Relaxed structures: YPdGa2

Films of YPdGa2 with (010) faces were cut to different thicknesses. Each has the bulk's composition, and bare surfaces. The in-plane lattice was held at the bulk's, and all atoms relaxed.

YPdGa2 (Cmcm), relaxed in r2SCAN:
{"group": "Cmcm", "cell": {"a": 4.41, "b": 10.11, "c": 6.576}, "sites": [["Ga", "8f", 0, 0.3726, 0.5549], ["Pd", "4c", 0, 0.2009, 0.25], ["Y", "4c", 0, 0.0888, 0.75]]}

YPdGa2 (Cmcm), relaxed in PBEsol:
{"group": "Cmcm", "cell": {"a": 4.377, "b": 10.031, "c": 6.522}, "sites": [["Ga", "8f", 0, 0.3722, 0.5536], ["Pd", "4c", 0, 0.2007, 0.25], ["Y", "4c", 0, 0.0884, 0.75]]}

YPdGa2 (Cmcm), relaxed in r2SCAN+D3(BJ):
{"group": "Cmcm", "cell": {"a": 4.393, "b": 10.046, "c": 6.53}, "sites": [["Ga", "8f", 0, 0.3731, 0.5547], ["Pd", "4c", 0, 0.2005, 0.25], ["Y", "4c", 0, 0.0891, 0.75]]}

The (010) surface of YPdGa2 (Cmcm), 5.0 Å film, relaxed in r2SCAN:
8
Lattice="6.5763 0 0 0 4.4104 0 0 0 16.2426" pbc="T T F"
Y 1.644 0 6.487
Ga 3.591 2.205 6.975
Ga 6.274 2.205 6.975
Pd 4.932 0 7.396
Pd 1.644 2.205 8.847
Ga 0.303 0 9.268
Ga 2.986 0 9.268
Y 4.932 2.205 9.756

The (010) surface of YPdGa2 (Cmcm), 5.0 Å film, relaxed in PBEsol:
8
Lattice="6.5218 0 0 0 4.3765 0 0 0 16.2426" pbc="T T F"
Y 1.63 0 6.507
Ga 3.55 2.188 6.975
Ga 6.233 2.188 6.975
Pd 4.891 0 7.401
Pd 1.63 2.188 8.841
Ga 0.289 0 9.267
Ga 2.972 0 9.267
Y 4.891 2.188 9.736

The (010) surface of YPdGa2 (Cmcm), 5.0 Å film, relaxed in r2SCAN+D3(BJ):
8
Lattice="6.5303 0 0 0 4.3925 0 0 0 16.2426" pbc="T T F"
Y 1.633 0 6.473
Ga 3.563 2.196 6.975
Ga 6.232 2.196 6.975
Pd 4.898 0 7.395
Pd 1.633 2.196 8.848
Ga 0.298 0 9.267
Ga 2.967 0 9.267
Y 4.898 2.196 9.769

The (010) surface of YPdGa2 (Cmcm), 10.0 Å film, relaxed in r2SCAN:
16
Lattice="6.5763 0 0 0 4.4104 0 0 0 21.2582" pbc="T T F"
Y 1.644 0 6.612
Ga 3.664 2.205 6.895
Ga 6.2 2.205 6.895
Pd 4.932 0 7.582
Pd 1.644 2.205 8.68
Ga 0.338 0 9.336
Ga 2.95 0 9.336
Y 4.932 2.205 9.784
Y 1.644 2.205 11.474
Ga 3.626 0 11.922
Ga 6.238 0 11.922
Pd 4.932 2.205 12.578
Pd 1.644 0 13.677
Ga 0.376 2.205 14.363
Ga 2.912 2.205 14.363
Y 4.932 0 14.646

The (010) surface of YPdGa2 (Cmcm), 10.0 Å film, relaxed in PBEsol:
16
Lattice="6.5218 0 0 0 4.3765 0 0 0 21.2582" pbc="T T F"
Y 1.63 0 6.644
Ga 3.624 2.188 6.924
Ga 6.158 2.188 6.924
Pd 4.891 0 7.594
Pd 1.63 2.188 8.683
Ga 0.326 0 9.343
Ga 2.935 0 9.343
Y 4.891 2.188 9.798
Y 1.63 2.188 11.46
Ga 3.586 0 11.915
Ga 6.196 0 11.915
Pd 4.891 2.188 12.575
Pd 1.63 0 13.664
Ga 0.364 2.188 14.334
Ga 2.897 2.188 14.334
Y 4.891 0 14.614

The (010) surface of YPdGa2 (Cmcm), 10.0 Å film, relaxed in r2SCAN+D3(BJ):
16
Lattice="6.5303 0 0 0 4.3925 0 0 0 21.2582" pbc="T T F"
Y 1.633 0 6.611
Ga 3.636 2.196 6.899
Ga 6.159 2.196 6.899
Pd 4.898 0 7.59
Pd 1.633 2.196 8.688
Ga 0.337 0 9.343
Ga 2.929 0 9.343
Y 4.898 2.196 9.783
Y 1.633 2.196 11.475
Ga 3.602 0 11.915
Ga 6.194 0 11.915
Pd 4.898 2.196 12.57
Pd 1.633 0 13.668
Ga 0.371 2.196 14.359
Ga 2.894 2.196 14.359
Y 4.898 0 14.647

The (010) surface of YPdGa2 (Cmcm), 15.0 Å film, relaxed in r2SCAN:
24
Lattice="6.5763 0 0 0 4.4104 0 0 0 26.2738" pbc="T T F"
Y 1.644 0 6.556
Ga 3.654 2.205 6.894
Ga 6.21 2.205 6.894
Pd 4.932 0 7.503
Pd 1.644 2.205 8.707
Ga 0.33 0 9.28
Ga 2.958 0 9.28
Y 4.932 2.205 9.774
Y 1.644 2.205 11.55
Ga 3.648 0 11.857
Ga 6.216 0 11.857
Pd 4.932 2.205 12.674
Pd 1.644 0 13.6
Ga 0.36 2.205 14.417
Ga 2.928 2.205 14.417
Y 4.932 0 14.724
Y 1.644 0 16.5
Ga 3.618 2.205 16.994
Ga 6.246 2.205 16.994
Pd 4.932 0 17.567
Pd 1.644 2.205 18.77
Ga 0.366 0 19.38
Ga 2.922 0 19.38
Y 4.932 2.205 19.718

The (010) surface of YPdGa2 (Cmcm), 15.0 Å film, relaxed in PBEsol:
24
Lattice="6.5218 0 0 0 4.3765 0 0 0 26.2738" pbc="T T F"
Y 1.63 0 6.615
Ga 3.615 2.188 6.945
Ga 6.168 2.188 6.945
Pd 4.891 0 7.54
Pd 1.63 2.188 8.727
Ga 0.318 0 9.316
Ga 2.943 0 9.316
Y 4.891 2.188 9.803
Y 1.63 2.188 11.55
Ga 3.61 0 11.879
Ga 6.173 0 11.879
Pd 4.891 2.188 12.673
Pd 1.63 0 13.601
Ga 0.349 2.188 14.395
Ga 2.912 2.188 14.395
Y 4.891 0 14.724
Y 1.63 0 16.47
Ga 3.579 2.188 16.958
Ga 6.204 2.188 16.958
Pd 4.891 0 17.547
Pd 1.63 2.188 18.734
Ga 0.354 0 19.329
Ga 2.907 0 19.329
Y 4.891 2.188 19.659

The (010) surface of YPdGa2 (Cmcm), 15.0 Å film, relaxed in r2SCAN+D3(BJ):
24
Lattice="6.5303 0 0 0 4.3925 0 0 0 26.2738" pbc="T T F"
Y 1.633 0 6.569
Ga 3.626 2.196 6.915
Ga 6.17 2.196 6.915
Pd 4.898 0 7.525
Pd 1.633 2.196 8.729
Ga 0.328 0 9.301
Ga 2.937 0 9.301
Y 4.898 2.196 9.788
Y 1.633 2.196 11.56
Ga 3.621 0 11.86
Ga 6.174 0 11.86
Pd 4.898 2.196 12.673
Pd 1.633 0 13.601
Ga 0.356 2.196 14.414
Ga 2.909 2.196 14.414
Y 4.898 0 14.714
Y 1.633 0 16.486
Ga 3.593 2.196 16.973
Ga 6.202 2.196 16.973
Pd 4.898 0 17.545
Pd 1.633 2.196 18.748
Ga 0.36 0 19.359
Ga 2.905 0 19.359
Y 4.898 2.196 19.705
